Relaxed structures: Sr4Zn3Ge

One point defect at a time was put into Sr4Zn3Ge: Zn vacancy (site 1 of 3); Ge vacancy; Zn interstitial. The perfect cell has 32 atoms. Its lattice was held, and the atoms relaxed.

Sr4Zn3Ge (Pmm2), relaxed in r2SCAN:
{"group": "Pmm2", "cell": {"a": 4.479, "b": 4.662, "c": 11.815}, "sites": [["Ge", "1d", 0.5, 0.5, 0.0702], ["Sr", "1a", 0, 0, 0.0009], ["Sr", "1b", 0, 0.5, 0.4952], ["Sr", "1c", 0.5, 0, 0.2711], ["Sr", "1d", 0.5, 0.5, 0.7905], ["Zn", "1a", 0, 0, 0.6953], ["Zn", "1b", 0, 0.5, 0.1944], ["Zn", "1c", 0.5, 0, 0.5915]]}

Sr4Zn3Ge (Pmm2), relaxed in PBEsol:
{"group": "Pmm2", "cell": {"a": 4.419, "b": 4.596, "c": 11.671}, "sites": [["Ge", "1d", 0.5, 0.5, 0.0713], ["Sr", "1a", 0, 0, 0.9998], ["Sr", "1b", 0, 0.5, 0.4948], ["Sr", "1c", 0.5, 0, 0.2737], ["Sr", "1d", 0.5, 0.5, 0.7904], ["Zn", "1a", 0, 0, 0.6973], ["Zn", "1b", 0, 0.5, 0.1942], ["Zn", "1c", 0.5, 0, 0.5878]]}

Sr4Zn3Ge (Pmm2), relaxed in r2SCAN+D3(BJ)-ATM:
{"group": "Pmm2", "cell": {"a": 4.46, "b": 4.637, "c": 11.703}, "sites": [["Ge", "1d", 0.5, 0.5, 0.0704], ["Sr", "1a", 0, 0, 0.0002], ["Sr", "1b", 0, 0.5, 0.4947], ["Sr", "1c", 0.5, 0, 0.2726], ["Sr", "1d", 0.5, 0.5, 0.7905], ["Zn", "1a", 0, 0, 0.6956], ["Zn", "1b", 0, 0.5, 0.1951], ["Zn", "1c", 0.5, 0, 0.5901]]}

A neutral Zn vacancy (site 1 of 3) in Sr4Zn3Ge (Pmm2), 32-atom cell, relaxed in r2SCAN:
{"group": "Fmm2", "cell": {"a": 9.324, "b": 17.917, "c": 23.631}, "sites": [["Ge", "16e", 0.2494, 0.1244, 0.4648], ["Sr", "4a", 0, 0, 0.0008], ["Sr", "4a", 0, 0, 0.4966], ["Sr", "8b", 0.25, 0.25, 0.2528], ["Sr", "8c", 0, 0.124, 0.3628], ["Sr", "8c", 0, 0.1253, 0.8646], ["Sr", "8c", 0, 0.2499, 0.4993], ["Sr", "8d", 0.2378, 0, 0.7505], ["Sr", "16e", 0.249, 0.1257, 0.6054], ["Zn", "4a", 0, 0, 0.1533], ["Zn", "8b", 0.25, 0.25, 0.4031], ["Zn", "8c", 0, 0.1247, 0.2042], ["Zn", "8c", 0, 0.1323, 0.709], ["Zn", "8c", 0, 0.2491, 0.1502], ["Zn", "8d", 0.2484, 0, 0.9026]]}

A neutral Zn vacancy (site 1 of 3) in Sr4Zn3Ge (Pmm2), 32-atom cell, relaxed in PBEsol:
{"group": "Fmm2", "cell": {"a": 9.192, "b": 17.677, "c": 23.342}, "sites": [["Ge", "16e", 0.2494, 0.1245, 0.4645], ["Sr", "4a", 0, 0, 0.0013], ["Sr", "4a", 0, 0, 0.4973], ["Sr", "8b", 0.25, 0.25, 0.2527], ["Sr", "8c", 0, 0.1241, 0.3618], ["Sr", "8c", 0, 0.1253, 0.8636], ["Sr", "8c", 0, 0.2499, 0.4999], ["Sr", "8d", 0.24, 0, 0.7511], ["Sr", "16e", 0.2491, 0.1254, 0.6055], ["Zn", "4a", 0, 0, 0.1525], ["Zn", "8b", 0.25, 0.25, 0.403], ["Zn", "8c", 0, 0.1248, 0.2058], ["Zn", "8c", 0, 0.1299, 0.7092], ["Zn", "8c", 0, 0.2493, 0.1497], ["Zn", "8d", 0.2481, 0, 0.9026]]}

A neutral Zn vacancy (site 1 of 3) in Sr4Zn3Ge (Pmm2), 32-atom cell, relaxed in r2SCAN+D3(BJ)-ATM:
{"group": "Fmm2", "cell": {"a": 9.274, "b": 17.841, "c": 23.406}, "sites": [["Ge", "16e", 0.2494, 0.1244, 0.4648], ["Sr", "4a", 0, 0, 0.0012], ["Sr", "4a", 0, 0, 0.4971], ["Sr", "8b", 0.25, 0.25, 0.253], ["Sr", "8c", 0, 0.1239, 0.3621], ["Sr", "8c", 0, 0.1254, 0.8641], ["Sr", "8c", 0, 0.2499, 0.4997], ["Sr", "8d", 0.2372, 0, 0.7506], ["Sr", "16e", 0.2487, 0.1254, 0.6055], ["Zn", "4a", 0, 0, 0.1533], ["Zn", "8b", 0.25, 0.25, 0.4028], ["Zn", "8c", 0, 0.1247, 0.2048], ["Zn", "8c", 0, 0.1319, 0.7092], ["Zn", "8c", 0, 0.2491, 0.1501], ["Zn", "8d", 0.2484, 0, 0.9023]]}

A neutral Ge vacancy in Sr4Zn3Ge (Pmm2), 32-atom cell, relaxed in r2SCAN:
{"group": "Fmm2", "cell": {"a": 9.324, "b": 17.917, "c": 23.631}, "sites": [["Ge", "4a", 0, 0, 0.8404], ["Ge", "8c", 0, 0.2495, 0.3404], ["Sr", "4a", 0, 0, 0.486], ["Sr", "4a", 0, 0, 0.9803], ["Sr", "8b", 0.25, 0.25, 0.2379], ["Sr", "8c", 0, 0.1243, 0.1268], ["Sr", "8c", 0, 0.1253, 0.6281], ["Sr", "8c", 0, 0.2478, 0.4811], ["Sr", "8d", 0.2467, 0, 0.238], ["Sr", "16e", 0.2452, 0.1292, 0.8745], ["Zn", "8b", 0.25, 0.25, 0.0798], ["Zn", "8c", 0, 0.1244, 0.7754], ["Zn", "8c", 0, 0.1318, 0.2749], ["Zn", "8d", 0.2485, 0, 0.0816], ["Zn", "16e", 0.2489, 0.1247, 0.0274]]}

A neutral Ge vacancy in Sr4Zn3Ge (Pmm2), 32-atom cell, relaxed in PBEsol:
{"group": "Fmm2", "cell": {"a": 9.192, "b": 17.677, "c": 23.342}, "sites": [["Ge", "4a", 0, 0, 0.8399], ["Ge", "8c", 0, 0.2498, 0.8402], ["Sr", "4a", 0, 0, 0.486], ["Sr", "4a", 0, 0, 0.98], ["Sr", "8b", 0.25, 0.25, 0.237], ["Sr", "8c", 0, 0.1244, 0.1269], ["Sr", "8c", 0, 0.1252, 0.6285], ["Sr", "8c", 0, 0.2483, 0.481], ["Sr", "8d", 0.2459, 0, 0.237], ["Sr", "16e", 0.2477, 0.1285, 0.8749], ["Zn", "8b", 0.25, 0.25, 0.0813], ["Zn", "8c", 0, 0.1246, 0.7763], ["Zn", "8c", 0, 0.1306, 0.2745], ["Zn", "8d", 0.2486, 0, 0.0829], ["Zn", "16e", 0.2493, 0.1247, 0.0264]]}

A neutral Ge vacancy in Sr4Zn3Ge (Pmm2), 32-atom cell, relaxed in r2SCAN+D3(BJ)-ATM:
{"group": "Fmm2", "cell": {"a": 9.274, "b": 17.841, "c": 23.406}, "sites": [["Ge", "4a", 0, 0, 0.8403], ["Ge", "8c", 0, 0.2495, 0.3404], ["Sr", "4a", 0, 0, 0.4853], ["Sr", "4a", 0, 0, 0.9803], ["Sr", "8b", 0.25, 0.25, 0.2373], ["Sr", "8c", 0, 0.1243, 0.127], ["Sr", "8c", 0, 0.1251, 0.6283], ["Sr", "8c", 0, 0.2479, 0.4812], ["Sr", "8d", 0.246, 0, 0.2377], ["Sr", "16e", 0.2457, 0.129, 0.8748], ["Zn", "8b", 0.25, 0.25, 0.0805], ["Zn", "8c", 0, 0.1244, 0.7753], ["Zn", "8c", 0, 0.1315, 0.2748], ["Zn", "8d", 0.2488, 0, 0.0819], ["Zn", "16e", 0.249, 0.1247, 0.0272]]}

A neutral Zn interstitial in Sr4Zn3Ge (Pmm2), 32-atom cell, relaxed in r2SCAN:
{"group": "Fmm2", "cell": {"a": 9.324, "b": 17.917, "c": 23.631}, "sites": [["Ge", "16e", 0.2482, 0.1245, 0.4606], ["Sr", "4a", 0, 0, 0.4965], ["Sr", "4a", 0, 0, 0.998], ["Sr", "8b", 0.25, 0.25, 0.2485], ["Sr", "8c", 0, 0.1243, 0.3599], ["Sr", "8c", 0, 0.1299, 0.8632], ["Sr", "8c", 0, 0.2488, 0.4964], ["Sr", "8d", 0.1984, 0, 0.75], ["Sr", "16e", 0.2479, 0.1247, 0.1014], ["Zn", "4a", 0, 0, 0.1475], ["Zn", "4a", 0, 0, 0.2624], ["Zn", "4a", 0, 0, 0.6418], ["Zn", "8b", 0.25, 0.25, 0.3989], ["Zn", "8c", 0, 0.1215, 0.2061], ["Zn", "8c", 0, 0.13, 0.697], ["Zn", "8c", 0, 0.2435, 0.1492], ["Zn", "8d", 0.2378, 0, 0.901]]}

A neutral Zn interstitial in Sr4Zn3Ge (Pmm2), 32-atom cell, relaxed in PBEsol:
{"group": "Fmm2", "cell": {"a": 9.192, "b": 17.677, "c": 23.342}, "sites": [["Ge", "16e", 0.2489, 0.1245, 0.4602], ["Sr", "4a", 0, 0, 0.4956], ["Sr", "4a", 0, 0, 0.9969], ["Sr", "8b", 0.25, 0.25, 0.2487], ["Sr", "8c", 0, 0.1271, 0.3603], ["Sr", "8c", 0, 0.1295, 0.8615], ["Sr", "8c", 0, 0.2496, 0.4975], ["Sr", "8d", 0.2, 0, 0.7482], ["Sr", "16e", 0.248, 0.1248, 0.1011], ["Zn", "4a", 0, 0, 0.1484], ["Zn", "4a", 0, 0, 0.2697], ["Zn", "4a", 0, 0, 0.6404], ["Zn", "8b", 0.25, 0.25, 0.4], ["Zn", "8c", 0, 0.121, 0.2082], ["Zn", "8c", 0, 0.1304, 0.6979], ["Zn", "8c", 0, 0.2427, 0.1486], ["Zn", "8d", 0.2418, 0, 0.8983]]}

A neutral Zn interstitial in Sr4Zn3Ge (Pmm2), 32-atom cell, relaxed in r2SCAN+D3(BJ)-ATM:
{"group": "Fmm2", "cell": {"a": 9.274, "b": 17.841, "c": 23.406}, "sites": [["Ge", "16e", 0.2484, 0.1245, 0.4605], ["Sr", "4a", 0, 0, 0.4963], ["Sr", "4a", 0, 0, 0.9979], ["Sr", "8b", 0.25, 0.25, 0.2488], ["Sr", "8c", 0, 0.1251, 0.3597], ["Sr", "8c", 0, 0.13, 0.8624], ["Sr", "8c", 0, 0.2491, 0.4969], ["Sr", "8d", 0.1986, 0, 0.75], ["Sr", "16e", 0.2481, 0.1247, 0.1013], ["Zn", "4a", 0, 0, 0.1478], ["Zn", "4a", 0, 0, 0.2638], ["Zn", "4a", 0, 0, 0.6415], ["Zn", "8b", 0.25, 0.25, 0.3988], ["Zn", "8c", 0, 0.1216, 0.2067], ["Zn", "8c", 0, 0.1301, 0.6976], ["Zn", "8c", 0, 0.2433, 0.1491], ["Zn", "8d", 0.238, 0, 0.9]]}
